Relaxed structures: HfTiMo2Si8

Biaxial strain was applied to HfTiMo2Si8 in the (100) plane. Positive strain is tensile. Indices refer to the conventional cell of the ordered crystal (Pm). The atoms and the rest of the lattice relaxed, so that the only stress is the imposed one.

HfTiMo2Si8 (Pm), unstable to distortion according to a learned potential, relaxed in PBEsol:
{"group": "Pm", "cell": {"a": 7.056, "b": 3.531, "c": 7.178, "beta": 103.88}, "sites": [["Hf", "1a", 0.5531, 0, 0.2062], ["Mo", "1a", 0.0638, 0, 0.2375], ["Mo", "1b", 0.4365, 0.5, 0.7718], ["Si", "1a", 0.2152, 0, 0.8761], ["Si", "1a", 0.3752, 0, 0.5039], ["Si", "1a", 0.7181, 0, 0.8751], ["Si", "1a", 0.8782, 0, 0.5091], ["Si", "1b", 0.1247, 0.5, 0.5055], ["Si", "1b", 0.264, 0.5, 0.1105], ["Si", "1b", 0.6276, 0.5, 0.5069], ["Si", "1b", 0.7954, 0.5, 0.1086], ["Ti", "1b", 0.9481, 0.5, 0.7888]]}

HfTiMo2Si8 (Pm), -1.6% biaxial strain in the (100) plane, relaxed in r2SCAN:
{"group": "Pm", "cell": {"a": 7.165, "b": 3.472, "c": 7.176, "beta": 102.73}, "sites": [["Hf", "1a", 0.2074, 0, 0.5576], ["Mo", "1a", 0.2382, 0, 0.0721], ["Mo", "1b", 0.77, 0.5, 0.4259], ["Si", "1a", 0.5025, 0, 0.3738], ["Si", "1a", 0.5065, 0, 0.8774], ["Si", "1a", 0.8753, 0, 0.7123], ["Si", "1a", 0.8777, 0, 0.2094], ["Si", "1b", 0.1062, 0.5, 0.8009], ["Si", "1b", 0.1104, 0.5, 0.2717], ["Si", "1b", 0.5064, 0.5, 0.1247], ["Si", "1b", 0.5111, 0.5, 0.6285], ["Ti", "1b", 0.7882, 0.5, 0.9457]]}

HfTiMo2Si8 (Pm), -1.6% biaxial strain in the (100) plane, relaxed in PBEsol:
{"group": "Pm", "cell": {"a": 7.062, "b": 3.474, "c": 7.159, "beta": 103.24}, "sites": [["Hf", "1a", 0.2059, 0, 0.5565], ["Mo", "1a", 0.2339, 0, 0.0683], ["Mo", "1b", 0.7736, 0.5, 0.4282], ["Si", "1a", 0.5021, 0, 0.3737], ["Si", "1a", 0.5074, 0, 0.8779], ["Si", "1a", 0.8704, 0, 0.7132], ["Si", "1a", 0.8755, 0, 0.2101], ["Si", "1b", 0.1084, 0.5, 0.7989], ["Si", "1b", 0.1141, 0.5, 0.2718], ["Si", "1b", 0.5059, 0.5, 0.1241], ["Si", "1b", 0.5115, 0.5, 0.6287], ["Ti", "1b", 0.7912, 0.5, 0.9485]]}

HfTiMo2Si8 (Pm), -0.8% biaxial strain in the (100) plane, relaxed in r2SCAN:
{"group": "Pm", "cell": {"a": 7.124, "b": 3.5, "c": 7.223, "beta": 103.24}, "sites": [["Hf", "1a", 0.5552, 0, 0.2072], ["Mo", "1a", 0.0684, 0, 0.2402], ["Mo", "1b", 0.4315, 0.5, 0.7691], ["Si", "1a", 0.2129, 0, 0.878], ["Si", "1a", 0.3747, 0, 0.5031], ["Si", "1a", 0.7157, 0, 0.8773], ["Si", "1a", 0.8776, 0, 0.5076], ["Si", "1b", 0.1251, 0.5, 0.5066], ["Si", "1b", 0.2666, 0.5, 0.1085], ["Si", "1b", 0.6281, 0.5, 0.5085], ["Si", "1b", 0.7981, 0.5, 0.1064], ["Ti", "1b", 0.9462, 0.5, 0.7875]]}

HfTiMo2Si8 (Pm), -0.8% biaxial strain in the (100) plane, relaxed in PBEsol:
{"group": "Pm", "cell": {"a": 7.104, "b": 3.503, "c": 7.119, "beta": 103.58}, "sites": [["Hf", "1a", 0.5545, 0, 0.206], ["Mo", "1a", 0.066, 0, 0.2358], ["Mo", "1b", 0.4329, 0.5, 0.7729], ["Si", "1a", 0.2127, 0, 0.8757], ["Si", "1a", 0.3746, 0, 0.503], ["Si", "1a", 0.7159, 0, 0.873], ["Si", "1a", 0.878, 0, 0.5083], ["Si", "1b", 0.1245, 0.5, 0.5058], ["Si", "1b", 0.2676, 0.5, 0.112], ["Si", "1b", 0.6281, 0.5, 0.5088], ["Si", "1b", 0.797, 0.5, 0.1088], ["Ti", "1b", 0.9482, 0.5, 0.79]]}

HfTiMo2Si8 (Pm), +0.8% biaxial strain in the (100) plane, relaxed in r2SCAN:
{"group": "Pm", "cell": {"a": 7.038, "b": 3.557, "c": 7.34, "beta": 103.92}, "sites": [["Hf", "1a", 0.5525, 0, 0.2078], ["Mo", "1a", 0.0635, 0, 0.2437], ["Mo", "1b", 0.4383, 0.5, 0.7665], ["Si", "1a", 0.2187, 0, 0.8796], ["Si", "1a", 0.3758, 0, 0.5042], ["Si", "1a", 0.72, 0, 0.8804], ["Si", "1a", 0.878, 0, 0.5091], ["Si", "1b", 0.1253, 0.5, 0.5062], ["Si", "1b", 0.2594, 0.5, 0.1061], ["Si", "1b", 0.6272, 0.5, 0.5052], ["Si", "1b", 0.7944, 0.5, 0.1054], ["Ti", "1b", 0.9469, 0.5, 0.7858]]}

HfTiMo2Si8 (Pm), +0.8% biaxial strain in the (100) plane, relaxed in PBEsol:
{"group": "Pm", "cell": {"a": 7.011, "b": 3.559, "c": 7.235, "beta": 104.13}, "sites": [["Hf", "1a", 0.552, 0, 0.2066], ["Mo", "1a", 0.0621, 0, 0.239], ["Mo", "1b", 0.4392, 0.5, 0.7708], ["Si", "1a", 0.2176, 0, 0.8768], ["Si", "1a", 0.3758, 0, 0.5047], ["Si", "1a", 0.7199, 0, 0.8767], ["Si", "1a", 0.8785, 0, 0.5098], ["Si", "1b", 0.1248, 0.5, 0.505], ["Si", "1b", 0.261, 0.5, 0.1093], ["Si", "1b", 0.6271, 0.5, 0.5053], ["Si", "1b", 0.794, 0.5, 0.1081], ["Ti", "1b", 0.9481, 0.5, 0.7877]]}

HfTiMo2Si8 (Pm), +1.6% biaxial strain in the (100) plane, relaxed in r2SCAN:
{"group": "Pm", "cell": {"a": 7.0, "b": 3.585, "c": 7.398, "beta": 104.2}, "sites": [["Hf", "1a", 0.5515, 0, 0.2082], ["Mo", "1a", 0.0615, 0, 0.2453], ["Mo", "1b", 0.4409, 0.5, 0.7652], ["Si", "1a", 0.2212, 0, 0.8804], ["Si", "1a", 0.3763, 0, 0.5047], ["Si", "1a", 0.7217, 0, 0.8816], ["Si", "1a", 0.8783, 0, 0.5097], ["Si", "1b", 0.1253, 0.5, 0.5059], ["Si", "1b", 0.2563, 0.5, 0.1052], ["Si", "1b", 0.6268, 0.5, 0.504], ["Si", "1b", 0.7931, 0.5, 0.1048], ["Ti", "1b", 0.9472, 0.5, 0.7849]]}

HfTiMo2Si8 (Pm), +1.6% biaxial strain in the (100) plane, relaxed in PBEsol:
{"group": "Pm", "cell": {"a": 6.969, "b": 3.587, "c": 7.292, "beta": 104.37}, "sites": [["Hf", "1a", 0.5511, 0, 0.2071], ["Mo", "1a", 0.0604, 0, 0.2405], ["Mo", "1b", 0.4415, 0.5, 0.7697], ["Si", "1a", 0.2198, 0, 0.8776], ["Si", "1a", 0.3764, 0, 0.5055], ["Si", "1a", 0.7215, 0, 0.8781], ["Si", "1a", 0.8788, 0, 0.5105], ["Si", "1b", 0.1247, 0.5, 0.5046], ["Si", "1b", 0.2582, 0.5, 0.1084], ["Si", "1b", 0.6266, 0.5, 0.5039], ["Si", "1b", 0.7927, 0.5, 0.1076], ["Ti", "1b", 0.9483, 0.5, 0.7866]]}

HfTiMo2Si8 (Pm), +1.6% biaxial strain in the (100) plane, other dimensions held, relaxed in r2SCAN:
{"group": "Pm", "cell": {"a": 7.085, "b": 3.585, "c": 7.398, "beta": 103.83}, "sites": [["Hf", "1a", 0.5527, 0, 0.2081], ["Mo", "1a", 0.0641, 0, 0.2457], ["Mo", "1b", 0.4377, 0.5, 0.7642], ["Si", "1a", 0.2193, 0, 0.8803], ["Si", "1a", 0.3754, 0, 0.5041], ["Si", "1a", 0.7195, 0, 0.8813], ["Si", "1a", 0.878, 0, 0.5089], ["Si", "1b", 0.1256, 0.5, 0.5061], ["Si", "1b", 0.2591, 0.5, 0.1059], ["Si", "1b", 0.6271, 0.5, 0.5049], ["Si", "1b", 0.795, 0.5, 0.1052], ["Ti", "1b", 0.9465, 0.5, 0.7852]]}

HfTiMo2Si8 (Pm), +1.6% biaxial strain in the (100) plane, other dimensions held, relaxed in PBEsol:
{"group": "Pm", "cell": {"a": 7.062, "b": 3.587, "c": 7.292, "beta": 104.08}, "sites": [["Hf", "1a", 0.5523, 0, 0.2069], ["Mo", "1a", 0.0627, 0, 0.2408], ["Mo", "1b", 0.4385, 0.5, 0.7687], ["Si", "1a", 0.2182, 0, 0.8774], ["Si", "1a", 0.3755, 0, 0.5046], ["Si", "1a", 0.7193, 0, 0.8776], ["Si", "1a", 0.8786, 0, 0.5096], ["Si", "1b", 0.125, 0.5, 0.505], ["Si", "1b", 0.2607, 0.5, 0.1091], ["Si", "1b", 0.6268, 0.5, 0.5051], ["Si", "1b", 0.7945, 0.5, 0.108], ["Ti", "1b", 0.9478, 0.5, 0.7872]]}
